Relaxed structures: LaYO3

The amount of N in LaYO3 was varied, by putting it in place of one O atom (next to 1 La and 2 Y) in cells of 30 and 15 atoms. In each cell the atoms and the lattice relaxed.

LaYO3 (Cm), relaxed in PBE (VASP):
{"group": "Cm", "cell": {"a": 13.772, "b": 3.775, "c": 9.103, "beta": 103.6}, "sites": [["La", "2a", 0.0296, 0, 0.2947], ["La", "2a", 0.2055, 0.5, 0.6478], ["La", "2a", 0.4726, 0.5, 0.6996], ["O", "2a", 0.0013, 0, 0.003], ["O", "2a", 0.0725, 0.5, 0.7799], ["O", "2a", 0.1069, 0, 0.5561], ["O", "2a", 0.1606, 0.5, 0.3029], ["O", "2a", 0.2264, 0, 0.0972], ["O", "2a", 0.2759, 0.5, 0.9107], ["O", "2a", 0.3412, 0, 0.705], ["O", "2a", 0.3774, 0.5, 0.4391], ["O", "2a", 0.4268, 0, 0.2248], ["Y", "2a", 0.1427, 0.5, 0.0261], ["Y", "2a", 0.3006, 0, 0.3378], ["Y", "2a", 0.36, 0, 0.9751]]}

N substituting for O (next to 1 La and 2 Y) in LaYO3 (Cm), 5.56% N, spin-polarized, relaxed in PBE (VASP):
30
Lattice="-6.8589 1.9115 0.0657 -0.0185 7.579 -0.0076 2.0812 -3.7855 -8.9372" pbc="T T T"
O 2.067 -3.719 -8.935
Y -2.922 -0.007 -8.667
Y -2.915 3.787 -8.67
O -1.881 1.901 -8.158
O -1.904 -1.895 -8.064
O 0.622 1.911 -6.978
O 0.615 -1.892 -6.923
O -3.235 0.094 -6.361
O -3.214 3.717 -6.354
La -5.046 1.916 -6.194
La -5.022 5.724 -6.216
La -1.479 1.908 -5.828
La -1.551 5.675 -5.719
O -0.375 0.009 -4.937
O -0.292 3.795 -4.927
N -3.958 5.703 -4.001
O -4.341 1.912 -3.867
Y -3.411 0.108 -2.936
Y -3.41 3.723 -2.935
O -1.634 1.906 -2.669
O -1.615 5.663 -2.669
La 0.196 0.01 -2.65
La 0.179 3.783 -2.601
O -5.409 3.81 -1.971
O -5.427 7.604 -1.962
O -2.916 3.767 -0.808
O -2.912 7.597 -0.823
Y -1.902 1.896 -0.156
Y -1.933 5.679 -0.219
O -0.046 3.789 -0.05

N substituting for O (next to 1 La and 2 Y) in LaYO3 (Cm), 11.1% N, spin-polarized, relaxed in PBE (VASP):
15
Lattice="0 -3.793 0 -6.818 -1.8965 0.0765 2.0716 0 -9.0357" pbc="T T T"
Y -2.886 -3.793 -8.752
O -1.868 -1.896 -8.191
O 0.621 -1.896 -7.028
O -3.171 -3.793 -6.453
La -4.981 -1.896 -6.277
La -1.488 -1.896 -5.844
O -0.304 -3.793 -4.978
N -4.137 -1.896 -3.965
Y -3.381 -3.793 -2.917
La 0.209 -3.793 -2.663
O -1.643 -1.896 -2.706
O -5.394 -3.793 -1.955
O -2.881 -3.793 -0.789
Y -1.892 -1.896 -0.167
O -0.027 -3.793 -0.028
